WVTe4 (Cmm2)

WVTe4 was modelled from WMoTe4 (Cmm2) by replacing Mo by Ti, then replacing Ti by V.

We optimised the atoms and lattice with plane-wave r2SCAN+rVV10 in VASP, keeping the symmetry. We then ran the hybrid HSE06 (VASP) on the result. For comparison we relaxed it with rev-vdW-DF2 (VASP).

Computing times, on virtual CPUs of a shared AMD EPYC server
Method | k-points | One run
r2SCAN+rVV10 (VASP) | 10×6×10 | not given
rev-vdW-DF2 (VASP) | 10×6×10 | not given
OFR2 (VASP) | 10×6×10 | not given
HSE06 (VASP) | 8×6×8 | not given
PBEsol+DMFT (w2dynamics) | 10×6×10 | 12 min on 8 CPUs
One run is the wall time to compute the 6-atom cell from scratch, at fixed geometry with those k-points, plus any analysis of its bands, orbitals and charges, which differs between methods. HSE06 (VASP) takes its exact exchange from every second k-point along each axis. DMFT's k-points and times are for primitive cells, which can have fewer atoms, and one run covers its bands and all the iterations of its loop.

HSE06 tends to make a metal's bands too wide and its moments too large, so a GGA is often nearer to measurement. The density of states is a broadened average over interpolated bands, and can be 20% or more from the value at the Fermi level itself.

Property | Method and value
Formation energy (eV/atom) | r2SCAN+rVV10 gives −0.183, rev-vdW-DF2 gives −0.143
Volume per atom (Å³) | r2SCAN+rVV10 gives 25.88, rev-vdW-DF2 gives 25.29
Density of states at E_F (states/eV per atom) | r2SCAN+rVV10 gives 0.59, HSE06 gives 0.32, rev-vdW-DF2 gives 0.65

It has no band gap in r2SCAN+rVV10, and the states at the Fermi level are mainly V d, W d and Te p. It has none in HSE06 either. Dynamical mean-field theory (PBEsol+DMFT in w2dynamics; U = 4.9 eV and J = 0.64 eV on V d; a static U of 2 eV on Te p) describes the paramagnet at 600 K. Such results depend on U and J, and some true Mott insulators stay metals. The paramagnet is a Fermi liquid. It has a mass enhancement of 1.3 and no large unscreened d moment.

The crystal is orthorhombic (Cmm2). Its primitive cell in fractional coordinates:
a, b, c = 3.589, 6.176, 7.231 Å; α, β, γ = 90°, 75.63°, 90°
V 0.5 0.5085 0
Te 0.1219 0.3365 0.7561
Te 0.8781 0.3365 0.2439
Te 0.3722 0.8291 0.2555
Te 0.6278 0.8291 0.7445
W 0 0.9893 0